Relaxed structures: Pb2Bi2S5

In Pb2Bi2S5, every S atom was replaced by Se or Te. Each began in the structure of Pb2Bi2S5, and the atoms and the lattice relaxed within its symmetry.

Pb2Bi2S5 (P-3m1), relaxed in r2SCAN+rVV10 (VASP):
{"group": "P-3m1", "cell": {"a": 4.19, "c": 30.238}, "sites": [["Bi", "2c", 0, 0, 0.3293], ["Bi", "2d", "1/3", "2/3", 0.5553], ["Pb", "2c", 0, 0, 0.172], ["Pb", "2d", "1/3", "2/3", 0.0567], ["S", "1a", 0, 0, 0], ["S", "1b", 0, 0, 0.5], ["S", "2d", "1/3", "2/3", 0.2179], ["S", "2d", "1/3", "2/3", 0.3979], ["S", "2d", "1/3", "2/3", 0.7114], ["S", "2d", "1/3", "2/3", 0.8924]]}

Pb2Bi2S5 (P-3m1), relaxed in rev-vdW-DF2 (VASP):
{"group": "P-3m1", "cell": {"a": 4.188, "c": 30.4}, "sites": [["Bi", "2c", 0, 0, 0.3279], ["Bi", "2d", "1/3", "2/3", 0.5559], ["Pb", "2c", 0, 0, 0.1727], ["Pb", "2d", "1/3", "2/3", 0.0571], ["S", "1a", 0, 0, 0], ["S", "1b", 0, 0, 0.5], ["S", "2d", "1/3", "2/3", 0.2198], ["S", "2d", "1/3", "2/3", 0.3964], ["S", "2d", "1/3", "2/3", 0.7144], ["S", "2d", "1/3", "2/3", 0.8909]]}

Pb2Bi2Se5 (P-3m1), relaxed in r2SCAN+rVV10 (VASP):
{"group": "P-3m1", "cell": {"a": 4.287, "c": 32.117}, "sites": [["Bi", "2c", 0, 0, 0.3268], ["Bi", "2d", "1/3", "2/3", 0.556], ["Pb", "2c", 0, 0, 0.1701], ["Pb", "2d", "1/3", "2/3", 0.0564], ["Se", "1a", 0, 0, 0], ["Se", "1b", 0, 0, 0.5], ["Se", "2d", "1/3", "2/3", 0.2189], ["Se", "2d", "1/3", "2/3", 0.3961], ["Se", "2d", "1/3", "2/3", 0.7174], ["Se", "2d", "1/3", "2/3", 0.8907]]}

Pb2Bi2Se5 (P-3m1), relaxed in rev-vdW-DF2 (VASP):
{"group": "P-3m1", "cell": {"a": 4.291, "c": 32.313}, "sites": [["Bi", "2c", 0, 0, 0.3262], ["Bi", "2d", "1/3", "2/3", 0.5565], ["Pb", "2c", 0, 0, 0.1703], ["Pb", "2d", "1/3", "2/3", 0.0565], ["Se", "1a", 0, 0, 0], ["Se", "1b", 0, 0, 0.5], ["Se", "2d", "1/3", "2/3", 0.2204], ["Se", "2d", "1/3", "2/3", 0.3948], ["Se", "2d", "1/3", "2/3", 0.7192], ["Se", "2d", "1/3", "2/3", 0.8897]]}

Pb2Bi2Te5 (P-3m1), relaxed in r2SCAN+rVV10 (VASP):
{"group": "P-3m1", "cell": {"a": 4.499, "c": 34.916}, "sites": [["Bi", "2c", 0, 0, 0.3271], ["Bi", "2d", "1/3", "2/3", 0.5563], ["Pb", "2c", 0, 0, 0.1666], ["Pb", "2d", "1/3", "2/3", 0.0554], ["Te", "1a", 0, 0, 0], ["Te", "1b", 0, 0, 0.5], ["Te", "2d", "1/3", "2/3", 0.2186], ["Te", "2d", "1/3", "2/3", 0.3949], ["Te", "2d", "1/3", "2/3", 0.7198], ["Te", "2d", "1/3", "2/3", 0.8905]]}

Pb2Bi2Te5 (P-3m1), relaxed in rev-vdW-DF2 (VASP):
{"group": "P-3m1", "cell": {"a": 4.513, "c": 34.952}, "sites": [["Bi", "2c", 0, 0, 0.3277], ["Bi", "2d", "1/3", "2/3", 0.5564], ["Pb", "2c", 0, 0, 0.1669], ["Pb", "2d", "1/3", "2/3", 0.0555], ["Te", "1a", 0, 0, 0], ["Te", "1b", 0, 0, 0.5], ["Te", "2d", "1/3", "2/3", 0.2194], ["Te", "2d", "1/3", "2/3", 0.3941], ["Te", "2d", "1/3", "2/3", 0.7197], ["Te", "2d", "1/3", "2/3", 0.8902]]}

Pb2Bi2Se5 (P-3m1), held on the lattice of Pb2Bi2S5, relaxed in r2SCAN+rVV10 (VASP):
{"group": "P-3m1", "cell": {"a": 4.19, "c": 30.238}, "sites": [["Bi", "2c", 0, 0, 0.3278], ["Bi", "2d", "1/3", "2/3", 0.5565], ["Pb", "2c", 0, 0, 0.1706], ["Pb", "2d", "1/3", "2/3", 0.0567], ["Se", "1a", 0, 0, 0], ["Se", "1b", 0, 0, 0.5], ["Se", "2d", "1/3", "2/3", 0.2207], ["Se", "2d", "1/3", "2/3", 0.3931], ["Se", "2d", "1/3", "2/3", 0.7188], ["Se", "2d", "1/3", "2/3", 0.8895]]}

Pb2Bi2Se5 (P-3m1), held on the lattice of Pb2Bi2S5, relaxed in rev-vdW-DF2 (VASP):
{"group": "P-3m1", "cell": {"a": 4.188, "c": 30.4}, "sites": [["Bi", "2c", 0, 0, 0.3272], ["Bi", "2d", "1/3", "2/3", 0.5569], ["Pb", "2c", 0, 0, 0.1704], ["Pb", "2d", "1/3", "2/3", 0.0567], ["Se", "1a", 0, 0, 0], ["Se", "1b", 0, 0, 0.5], ["Se", "2d", "1/3", "2/3", 0.2216], ["Se", "2d", "1/3", "2/3", 0.392], ["Se", "2d", "1/3", "2/3", 0.7205], ["Se", "2d", "1/3", "2/3", 0.8889]]}
